Relaxed structures: Y2Ru3Co

One point defect at a time was put into Y2Ru3Co: Ru-on-Co antisite; Y vacancy; Ru vacancy. The perfect cell has 24 atoms. Its lattice was held, and the atoms relaxed.

Y2Ru3Co (R-3m), spin-polarized, relaxed in PBEsol (VASP):
{"group": "R-3m", "cell": {"a": 5.198, "c": 12.724}, "sites": [["Co", "3b", 0, 0, 0.5], ["Ru", "9e", 0, 0.5, 0], ["Y", "6c", 0, 0, 0.1247]]}

A neutral Ru-on-Co antisite in Y2Ru3Co (R-3m), 24-atom cell, spin-polarized, relaxed in PBEsol (VASP):
{"group": "R-3m", "cell": {"a": 10.396, "c": 12.724}, "sites": [["Co", "9d", 0, 0.5, 0.5], ["Ru", "3b", 0, 0, 0.5], ["Ru", "18f", 0, 0.2503, 0], ["Ru", "18h", 0.0843, 0.1686, 0.6699], ["Y", "6c", 0, 0, 0.1238], ["Y", "18h", 0.0009, 0.5004, 0.8749]]}

A neutral Y vacancy in Y2Ru3Co (R-3m), 24-atom cell, spin-polarized, relaxed in PBEsol (VASP):
{"group": "R3m", "cell": {"a": 10.396, "c": 12.724}, "sites": [["Co", "3a", 0, 0, 0.4965], ["Co", "9b", 0.1707, 0.3414, 0.8354], ["Ru", "9b", 0.0832, 0.1665, 0.6615], ["Ru", "9b", 0.1647, 0.0824, 0.3328], ["Ru", "18c", 0.0009, 0.251, 0.0017], ["Y", "3a", 0, 0, 0.1094], ["Y", "9b", 0.1682, 0.3364, 0.208], ["Y", "9b", 0.1848, 0.3697, 0.4651]]}

A neutral Ru vacancy in Y2Ru3Co (R-3m), 24-atom cell, spin-polarized, relaxed in PBEsol (VASP):
{"group": "C2/m", "cell": {"a": 10.391, "b": 10.396, "c": 7.349, "beta": 90.03}, "sites": [["Co", "4g", 0, 0.2525, 0], ["Co", "4i", 0.2435, 0, 0.5044], ["Ru", "2c", 0, 0, 0.5], ["Ru", "4e", 0.25, 0.25, 0], ["Ru", "8j", 0.1259, 0.1273, 0.2515], ["Ru", "8j", 0.1262, 0.3806, 0.2521], ["Y", "4i", 0.1234, 0, 0.8762], ["Y", "4i", 0.1249, 0.5, 0.8756], ["Y", "8j", 0.1247, 0.2527, 0.6237]]}
